AgTiTe2 (Cm)

AgTiTe2 was built from AgMnSe2 (R3m) by replacing Se by Te, then replacing Mn by Ti.

Method
Structure relaxed by r2SCAN in the program VASP. Relaxed separately: PBEsol (GPAW) and the machine-learned potential MACE-MPA-0.

Computing times, on virtual CPUs of a shared AMD EPYC server
Method | k-points | One run
r2SCAN (VASP) | 9×5×5 | not given
r2SCAN (GPAW) | 9×5×5 | 4.9 min on 8 CPUs
PBEsol (GPAW) | 9×5×5 | 2.3 min on 6 CPUs
rMS-RPBEl (VASP) | 9×5×5 | not given
HSE06 (VASP) | 5×3×3 | not given
MACE-MPA-0 | n/a | under 1 s on 1 CPU
PBEsol+DMFT (w2dynamics) | 10×10×4 | not given
One run is the wall time to compute the 8-atom cell from scratch, at fixed geometry with those k-points, plus any analysis of its bands, orbitals and charges, which differs between methods. DMFT's k-points and times are for primitive cells, which can have fewer atoms, and one run covers its bands and all the iterations of its loop.

To within 0.02 Å, the relaxed crystal has the higher symmetry R3m. A machine-learned potential finds that this structure, once disturbed, distorts and gains at least 12 meV per atom. In a test of crystals so near a higher symmetry, about one in twenty had stopped over 1 meV per atom short of its minimum. The density of states is a broadened average over interpolated bands, and can be 20% or more from the value at the Fermi level itself.

Properties
Property | Method and value
Formation energy (eV/atom) | r2SCAN gives −0.494, PBEsol gives −0.402, MACE-MPA-0 gives −0.452
Volume per atom (Å³) | r2SCAN gives 26.21, PBEsol gives 24.63, MACE-MPA-0 gives 26.66
Bulk modulus (GPa) | MACE-MPA-0 gives 48
Density of states within 0.4 eV of E_F (states/eV per atom) | r2SCAN gives 0.70, PBEsol gives 0.61

It has no band gap in r2SCAN, and the states at the Fermi level are mainly Ti d. Dynamical mean-field theory (PBEsol+DMFT in w2dynamics; U = 3.7 eV and J = 0.57 eV on Ti d; a static U of 2 eV on Te p) describes the paramagnet at 600 K. Such results depend on U and J, and some true Mott insulators stay metals. The paramagnet is a Fermi liquid. It has a mass enhancement of 1.5 and no large unscreened d moment.

Stability
At 0 K, MACE-MPA-0 finds it unstable, with imaginary vibration at the zone centre (down to 31i cm⁻¹).

Structure
Monoclinic, Cm (No. 8), with a = 6.903 Å, b = 3.989 Å, c = 7.954 Å, β = 106.8°
Ti 2a (0.853, 0, 0.558)
Te 2a (0.591, 0, 0.773), 2a (0.116, 0, 0.347)
Ag 2a (0.998, 0, 0.994)